Relaxed structures: AgCNS

Biaxial strain was applied to AgCNS in the (001) plane. Positive strain is tensile. The atoms and the rest of the lattice relaxed, so that the only stress is the imposed one.

AgCNS (Pnnm), +1% biaxial strain in the (001) plane, relaxed in r2SCAN (VASP):
{"group": "Pnnm", "cell": {"a": 7.009, "b": 11.362, "c": 4.047}, "sites": [["Ag", "4g", 0.1725, 0.1424, 0], ["C", "4g", 0.154, 0.3725, 0.5], ["N", "4g", 0.2496, 0.4572, 0.5], ["S", "4g", 0.0241, 0.2519, 0.5]]}

AgCNS (Pnnm), +1% biaxial strain in the (001) plane, relaxed in PBEsol (VASP):
{"group": "Pnnm", "cell": {"a": 6.936, "b": 11.302, "c": 4.041}, "sites": [["Ag", "4g", 0.1938, 0.1522, 0], ["C", "4g", 0.1607, 0.3779, 0.5], ["N", "4g", 0.2469, 0.4676, 0.5], ["S", "4g", 0.0419, 0.2512, 0.5]]}

AgCNS (Pnnm), +2% biaxial strain in the (001) plane, relaxed in r2SCAN (VASP):
{"group": "Pnnm", "cell": {"a": 7.079, "b": 11.474, "c": 3.991}, "sites": [["Ag", "4g", 0.18, 0.1428, 0], ["C", "4g", 0.1561, 0.3739, 0.5], ["N", "4g", 0.2489, 0.4586, 0.5], ["S", "4g", 0.0288, 0.2539, 0.5]]}

AgCNS (Pnnm), +2% biaxial strain in the (001) plane, relaxed in PBEsol (VASP):
{"group": "Pnnm", "cell": {"a": 7.005, "b": 11.414, "c": 4.011}, "sites": [["Ag", "4g", 0.2034, 0.1548, 0], ["C", "4g", 0.164, 0.3809, 0.5], ["N", "4g", 0.2453, 0.4711, 0.5], ["S", "4g", 0.0503, 0.2539, 0.5]]}

AgCNS (Pnnm), +3% biaxial strain in the (001) plane, relaxed in r2SCAN (VASP):
{"group": "Pnnm", "cell": {"a": 7.148, "b": 11.587, "c": 3.95}, "sites": [["Ag", "4g", 0.1887, 0.1441, 0], ["C", "4g", 0.1585, 0.3757, 0.5], ["N", "4g", 0.2473, 0.4608, 0.5], ["S", "4g", 0.035, 0.2557, 0.5]]}

AgCNS (Pnnm), +3% biaxial strain in the (001) plane, relaxed in PBEsol (VASP):
{"group": "Pnnm", "cell": {"a": 7.074, "b": 11.526, "c": 3.993}, "sites": [["Ag", "4g", 0.2145, 0.1585, 0], ["C", "4g", 0.168, 0.3847, 0.5], ["N", "4g", 0.2433, 0.4756, 0.5], ["S", "4g", 0.0609, 0.2571, 0.5]]}

AgCNS (Pnnm), +3% biaxial strain in the (001) plane, other dimensions held, relaxed in r2SCAN (VASP):
{"group": "Pnnm", "cell": {"a": 7.148, "b": 11.587, "c": 4.108}, "sites": [["Ag", "4g", 0.1958, 0.1505, 0], ["C", "4g", 0.1645, 0.3779, 0.5], ["N", "4g", 0.2474, 0.4651, 0.5], ["S", "4g", 0.0485, 0.2548, 0.5]]}

AgCNS (Pnnm), +3% biaxial strain in the (001) plane, other dimensions held, relaxed in PBEsol (VASP):
{"group": "Pnnm", "cell": {"a": 7.074, "b": 11.526, "c": 4.075}, "sites": [["Ag", "4g", 0.2202, 0.1632, 0], ["C", "4g", 0.1722, 0.3872, 0.5], ["N", "4g", 0.2433, 0.4794, 0.5], ["S", "4g", 0.0708, 0.2578, 0.5]]}
